Relaxed structures: Mg2ZrCu

In Mg2ZrCu, every Cu atom was replaced by Li or Pd. Each began in the structure of Mg2ZrCu, and the atoms and the lattice relaxed within its symmetry.

Mg2ZrCu (P4/mmm), relaxed in LDA (GPAW):
{"group": "P4/mmm", "cell": {"a": 2.959, "c": 8.01}, "sites": [["Cu", "1d", 0.5, 0.5, 0.5], ["Mg", "2g", 0, 0, 0.295], ["Zr", "1c", 0.5, 0.5, 0]]}

Mg2ZrCu (P4/mmm), relaxed in mBEEF (VASP):
{"group": "P4/mmm", "cell": {"a": 3.035, "c": 8.047}, "sites": [["Cu", "1d", 0.5, 0.5, 0.5], ["Mg", "2g", 0, 0, 0.2964], ["Zr", "1c", 0.5, 0.5, 0]]}

Mg2ZrLi (P4/mmm), relaxed in LDA (GPAW):
{"group": "P4/mmm", "cell": {"a": 3.035, "c": 8.66}, "sites": [["Li", "1d", 0.5, 0.5, 0.5], ["Mg", "2g", 0, 0, 0.2617], ["Zr", "1c", 0.5, 0.5, 0]]}

Mg2ZrLi (P4/mmm), relaxed in r2SCAN (our DFT code):
{"group": "P4/mmm", "cell": {"a": 3.117, "c": 8.812}, "sites": [["Li", "1d", 0.5, 0.5, 0.5], ["Mg", "2g", 0, 0, 0.2606], ["Zr", "1c", 0.5, 0.5, 0]]}

Mg2ZrLi (P4/mmm), relaxed in mBEEF (VASP):
{"group": "P4/mmm", "cell": {"a": 3.116, "c": 8.604}, "sites": [["Li", "1d", 0.5, 0.5, 0.5], ["Mg", "2g", 0, 0, 0.2641], ["Zr", "1c", 0.5, 0.5, 0]]}

Mg2ZrPd (P4/mmm), relaxed in LDA (GPAW):
{"group": "P4/mmm", "cell": {"a": 2.953, "c": 8.208}, "sites": [["Mg", "2g", 0, 0, 0.2936], ["Pd", "1d", 0.5, 0.5, 0.5], ["Zr", "1c", 0.5, 0.5, 0]]}

Mg2ZrPd (P4/mmm), relaxed in r2SCAN (our DFT code):
{"group": "P4/mmm", "cell": {"a": 3.142, "c": 7.689}, "sites": [["Mg", "2g", 0, 0, 0.2952], ["Pd", "1d", 0.5, 0.5, 0.5], ["Zr", "1c", 0.5, 0.5, 0]]}

Mg2ZrPd (P4/mmm), relaxed in mBEEF (VASP):
{"group": "P4/mmm", "cell": {"a": 3.132, "c": 7.648}, "sites": [["Mg", "2g", 0, 0, 0.2966], ["Pd", "1d", 0.5, 0.5, 0.5], ["Zr", "1c", 0.5, 0.5, 0]]}

Mg2ZrLi (P4/mmm), held on the lattice of Mg2ZrCu, relaxed in PBEsol (our DFT code):
{"group": "P4/mmm", "cell": {"a": 3.002, "c": 8.115}, "sites": [["Li", "1d", 0.5, 0.5, 0.5], ["Mg", "2g", 0, 0, 0.2751], ["Zr", "1c", 0.5, 0.5, 0]]}

Mg2ZrLi (P4/mmm), held on the lattice of Mg2ZrCu, relaxed in LDA (GPAW):
{"group": "P4/mmm", "cell": {"a": 2.959, "c": 8.009}, "sites": [["Li", "1d", 0.5, 0.5, 0.5], ["Mg", "2g", 0, 0, 0.2764], ["Zr", "1c", 0.5, 0.5, 0]]}

Mg2ZrLi (P4/mmm), held on the lattice of Mg2ZrCu, relaxed in r2SCAN (our DFT code):
{"group": "P4/mmm", "cell": {"a": 3.04, "c": 8.099}, "sites": [["Li", "1d", 0.5, 0.5, 0.5], ["Mg", "2g", 0, 0, 0.2766], ["Zr", "1c", 0.5, 0.5, 0]]}

Mg2ZrLi (P4/mmm), held on the lattice of Mg2ZrCu, relaxed in mBEEF (VASP):
{"group": "P4/mmm", "cell": {"a": 3.035, "c": 8.049}, "sites": [["Li", "1d", 0.5, 0.5, 0.5], ["Mg", "2g", 0, 0, 0.2771], ["Zr", "1c", 0.5, 0.5, 0]]}
